Relaxed structures: In5As4Sb

The amount of Sn in In5As4Sb was varied, by putting it in place of one In atom (site 1 of 3) in cells of 20 and 10 atoms. In each cell the atoms and the lattice relaxed.

In5As4Sb (I-4m2), relaxed in PBE (VASP):
{"group": "I-4m2", "cell": {"a": 4.448, "c": 31.286}, "sites": [["As", "4e", 0, 0, 0.2014], ["As", "4e", 0, 0, 0.3957], ["In", "2c", 0, 0.5, 0.25], ["In", "4f", 0, 0.5, 0.0556], ["In", "4f", 0, 0.5, 0.6529], ["Sb", "2a", 0, 0, 0]]}

In5As4Sb (I-4m2), relaxed in revTPSS (VASP):
{"group": "I-4m2", "cell": {"a": 4.397, "c": 30.911}, "sites": [["As", "4e", 0, 0, 0.2015], ["As", "4e", 0, 0, 0.3957], ["In", "2c", 0, 0.5, 0.25], ["In", "4f", 0, 0.5, 0.0556], ["In", "4f", 0, 0.5, 0.653], ["Sb", "2a", 0, 0, 0]]}

In5As4Sb (I-4m2), relaxed in PBE+D3 (SIESTA):
{"group": "I-4m2", "cell": {"a": 4.436, "c": 31.163}, "sites": [["As", "4e", 0, 0, 0.2014], ["As", "4e", 0, 0, 0.3958], ["In", "2c", 0, 0.5, 0.25], ["In", "4f", 0, 0.5, 0.0555], ["In", "4f", 0, 0.5, 0.6529], ["Sb", "2a", 0, 0, 0]]}

Sn substituting for In (site 1 of 3) in In5As4Sb (I-4m2), 10% Sn, relaxed in PBEsol (Quantum ESPRESSO):
{"group": "C222", "cell": {"a": 6.203, "b": 30.847, "c": 6.204}, "sites": [["As", "8l", 0.2488, 0.451, 0.7489], ["As", "8l", 0.2494, 0.3538, 0.2506], ["In", "2c", 0, 0.5, 0.5], ["In", "4g", 0, 0.1945, 0], ["In", "4g", 0, 0.4019, 0], ["In", "4h", 0, 0.0981, 0.5], ["In", "4h", 0, 0.3051, 0.5], ["Sb", "4k", 0.25, 0.25, 0.7508], ["Sn", "2a", 0, 0, 0]]}

Sn substituting for In (site 1 of 3) in In5As4Sb (I-4m2), 10% Sn, relaxed in PBE (VASP):
{"group": "C222", "cell": {"a": 6.318, "b": 31.466, "c": 6.318}, "sites": [["As", "8l", 0.2493, 0.451, 0.7494], ["As", "8l", 0.2494, 0.3538, 0.2506], ["In", "2c", 0, 0.5, 0.5], ["In", "4g", 0, 0.1946, 0], ["In", "4g", 0, 0.4019, 0], ["In", "4h", 0, 0.0981, 0.5], ["In", "4h", 0, 0.3051, 0.5], ["Sb", "4k", 0.25, 0.25, 0.7506], ["Sn", "2a", 0, 0, 0]]}

Sn substituting for In (site 1 of 3) in In5As4Sb (I-4m2), 10% Sn, relaxed in PBE+D3 (SIESTA):
{"group": "C222", "cell": {"a": 6.303, "b": 31.336, "c": 6.303}, "sites": [["As", "8l", 0.2487, 0.0492, 0.7512], ["As", "8l", 0.2494, 0.1463, 0.2495], ["In", "2a", 0, 0, 0], ["In", "4g", 0, 0.1951, 0], ["In", "4g", 0, 0.4018, 0], ["In", "4h", 0, 0.0982, 0.5], ["In", "4h", 0, 0.3052, 0.5], ["Sb", "4k", 0.25, 0.25, 0.7494], ["Sn", "2c", 0, 0.5, 0.5]]}

Sn substituting for In (site 1 of 3) in In5As4Sb (I-4m2), 20% Sn, relaxed in PBEsol (Quantum ESPRESSO) (doubtful: the k-mesh, or the interpolation on it, may be too coarse):
10
Lattice="0 -4.4374 0 -4.4374 0 0 2.2187 -2.2187 -15.2142" pbc="T T T"
In 0 -2.219 -13.526
As 0 -4.437 -12.042
In -2.219 -4.437 -10.59
As -2.219 -2.219 -9.082
Sn 0 -2.219 -7.607
As 0 -4.437 -6.133
In -2.219 -4.437 -4.624
As -2.219 -2.219 -3.173
In 0 -2.219 -1.688
Sb 0 0 0

Sn substituting for In (site 1 of 3) in In5As4Sb (I-4m2), 20% Sn, relaxed in PBE (VASP) (doubtful: the k-mesh, or the interpolation on it, may be too coarse):
10
Lattice="0 -4.5072 0 -4.5072 0 0 2.2536 -2.2536 -15.6281" pbc="T T T"
In 0 -2.254 -13.903
As 0 -4.507 -12.38
In -2.254 -4.507 -10.893
As -2.254 -2.254 -9.332
Sn 0 -2.254 -7.814
As 0 -4.507 -6.296
In -2.254 -4.507 -4.735
As -2.254 -2.254 -3.248
In 0 -2.254 -1.725
Sb 0 0 0

Sn substituting for In (site 1 of 3) in In5As4Sb (I-4m2), 20% Sn, relaxed in revTPSS (VASP) (doubtful: the k-mesh, or the interpolation on it, may be too coarse):
10
Lattice="0 -4.4724 0 -4.4724 0 0 2.2362 -2.2362 -15.2753" pbc="T T T"
In 0 -2.236 -13.578
As 0 -4.472 -12.083
In -2.236 -4.472 -10.626
As -2.236 -2.236 -9.105
Sn 0 -2.236 -7.638
As 0 -4.472 -6.17
In -2.236 -4.472 -4.65
As -2.236 -2.236 -3.193
In 0 -2.236 -1.698
Sb 0 0 0

Sn substituting for In (site 1 of 3) in In5As4Sb (I-4m2), 20% Sn, relaxed in PBE+D3 (SIESTA) (doubtful: the k-mesh, or the interpolation on it, may be too coarse):
10
Lattice="0 -4.5025 0 -4.5025 0 0 2.2513 -2.2513 -15.5361" pbc="T T T"
In 0 -2.251 -13.825
As 0 -4.503 -12.313
In -2.251 -4.503 -10.832
As -2.251 -2.251 -9.287
Sn 0 -2.251 -7.768
As 0 -4.503 -6.249
In -2.251 -4.503 -4.704
As -2.251 -2.251 -3.223
In 0 -2.251 -1.711
Sb 0 0 0
